Relaxed structures: Mo2VTe6

In Mo2VTe6, every Te atom was replaced by S or Se. Each began in the structure of Mo2VTe6, and the atoms and the lattice relaxed within its symmetry.

Mo2VS6 (C2/m), spin-polarized, unstable to distortion according to a learned potential, relaxed in rev-vdW-DF2 (VASP):
{"group": "C2/m", "cell": {"a": 15.384, "b": 3.165, "c": 7.103, "beta": 111.24}, "sites": [["Mo", "4i", 0.1782, 0.5, 0.3627], ["S", "4i", 0.0033, 0.5, 0.245], ["S", "4i", 0.1617, 0, 0.6022], ["S", "4i", 0.1634, 0, 0.0881], ["V", "2a", 0, 0, 0]]}

Mo2VS6 (C2/m), spin-polarized, unstable to distortion according to a learned potential, relaxed in r2SCAN+rVV10 (VASP):
{"group": "C2/m", "cell": {"a": 15.524, "b": 3.196, "c": 7.154, "beta": 110.5}, "sites": [["Mo", "4i", 0.1816, 0.5, 0.3711], ["S", "4i", 0.0059, 0.5, 0.2421], ["S", "4i", 0.1606, 0, 0.5996], ["S", "4i", 0.1628, 0, 0.0982], ["V", "2a", 0, 0, 0]]}

Mo2VSe6 (C2/m), spin-polarized, unstable to distortion according to a learned potential, relaxed in r2SCAN+rVV10 (VASP):
{"group": "C2/m", "cell": {"a": 16.368, "b": 3.32, "c": 7.55, "beta": 111.32}, "sites": [["Mo", "4i", 0.184, 0.5, 0.3753], ["Se", "4i", 0.0071, 0.5, 0.247], ["Se", "4i", 0.1594, 0, 0.6014], ["Se", "4i", 0.1641, 0, 0.0985], ["V", "2a", 0, 0, 0]]}
